Relaxed structures: Al13Os4

The amount of Ga in Al13Os4 was varied, by putting it in place of one Al atom (site 7 of 7) in cells of 34 and 17 atoms. In each cell the atoms and the lattice relaxed.

Al13Os4 (C2/m), relaxed in r2SCAN (VASP):
{"group": "C2/m", "cell": {"a": 17.567, "b": 4.211, "c": 7.793, "beta": 115.99}, "sites": [["Al", "2b", 0, 0.5, 0], ["Al", "4i", 0.0857, 0, 0.5678], ["Al", "4i", 0.0869, 0.5, 0.7952], ["Al", "4i", 0.0884, 0.5, 0.3654], ["Al", "4i", 0.1299, 0, 0.159], ["Al", "4i", 0.205, 0, 0.9172], ["Al", "4i", 0.241, 0.5, 0.3828], ["Os", "4i", 0.0097, 0, 0.8053], ["Os", "4i", 0.2055, 0.5, 0.7077]]}

Ga substituting for Al (site 7 of 7) in Al13Os4 (C2/m), 3.85% Ga, relaxed in r2SCAN (VASP):
{"group": "P-1", "cell": {"a": 8.42, "b": 8.86, "c": 9.036, "alpha": 60.92, "beta": 76.51, "gamma": 61.63}, "sites": [["Al", "1a", 0, 0, 0], ["Al", "2i", 0.0098, 0.5679, 0.8287], ["Al", "2i", 0.0713, 0.6167, 0.482], ["Al", "2i", 0.1064, 0.0826, 0.4102], ["Al", "2i", 0.1388, 0.6343, 0.1762], ["Al", "2i", 0.1455, 0.7955, 0.8267], ["Al", "2i", 0.2315, 0.1595, 0.7397], ["Al", "2i", 0.2609, 0.8408, 0.2603], ["Al", "2i", 0.3535, 0.206, 0.1732], ["Al", "2i", 0.3621, 0.3646, 0.8225], ["Al", "2i", 0.3939, 0.9173, 0.5906], ["Al", "2i", 0.4292, 0.3828, 0.5176], ["Al", "2i", 0.4921, 0.4322, 0.1712], ["Ga", "1d", 0.5, 0, 0], ["Os", "2i", 0.1476, 0.1958, 0.0186], ["Os", "2i", 0.2488, 0.7081, 0.589], ["Os", "2i", 0.2512, 0.2921, 0.4111], ["Os", "2i", 0.3528, 0.8043, 0.9811]]}

Ga substituting for Al (site 7 of 7) in Al13Os4 (C2/m), 3.85% Ga, relaxed in PBE (VASP):
{"group": "P-1", "cell": {"a": 8.482, "b": 8.901, "c": 9.109, "alpha": 61.07, "beta": 76.53, "gamma": 61.55}, "sites": [["Al", "1a", 0, 0, 0], ["Al", "2i", 0.0094, 0.5682, 0.8293], ["Al", "2i", 0.0717, 0.6165, 0.4808], ["Al", "2i", 0.1051, 0.0834, 0.4138], ["Al", "2i", 0.1393, 0.6337, 0.1756], ["Al", "2i", 0.1447, 0.7976, 0.8257], ["Al", "2i", 0.2322, 0.1583, 0.7392], ["Al", "2i", 0.2602, 0.842, 0.2607], ["Al", "2i", 0.3544, 0.2037, 0.1744], ["Al", "2i", 0.3616, 0.3654, 0.8231], ["Al", "2i", 0.3951, 0.9165, 0.5874], ["Al", "2i", 0.4291, 0.3824, 0.5191], ["Al", "2i", 0.4923, 0.432, 0.1705], ["Ga", "1d", 0.5, 0, 0], ["Os", "2i", 0.1474, 0.1965, 0.017], ["Os", "2i", 0.2486, 0.7085, 0.5888], ["Os", "2i", 0.2513, 0.2918, 0.4114], ["Os", "2i", 0.3525, 0.8036, 0.9826]]}

Ga substituting for Al (site 7 of 7) in Al13Os4 (C2/m), 7.69% Ga, relaxed in r2SCAN (VASP):
{"group": "C2/m", "cell": {"a": 17.554, "b": 4.217, "c": 7.788, "beta": 115.92}, "sites": [["Al", "4i", 0.0858, 0, 0.5675], ["Al", "4i", 0.0863, 0.5, 0.7933], ["Al", "4i", 0.0881, 0.5, 0.3646], ["Al", "4i", 0.1304, 0, 0.1604], ["Al", "4i", 0.2048, 0, 0.9175], ["Al", "4i", 0.2412, 0.5, 0.3834], ["Ga", "2b", 0, 0.5, 0], ["Os", "4i", 0.0096, 0, 0.8031], ["Os", "4i", 0.2055, 0.5, 0.7076]]}

Ga substituting for Al (site 7 of 7) in Al13Os4 (C2/m), 7.69% Ga, relaxed in PBE (VASP):
{"group": "C2/m", "cell": {"a": 17.701, "b": 4.25, "c": 7.815, "beta": 115.74}, "sites": [["Al", "4i", 0.0855, 0, 0.5677], ["Al", "4i", 0.0868, 0.5, 0.7954], ["Al", "4i", 0.0879, 0.5, 0.3655], ["Al", "4i", 0.1306, 0, 0.1593], ["Al", "4i", 0.2065, 0, 0.9167], ["Al", "4i", 0.2404, 0.5, 0.383], ["Ga", "2b", 0, 0.5, 0], ["Os", "4i", 0.0088, 0, 0.8024], ["Os", "4i", 0.2057, 0.5, 0.708]]}
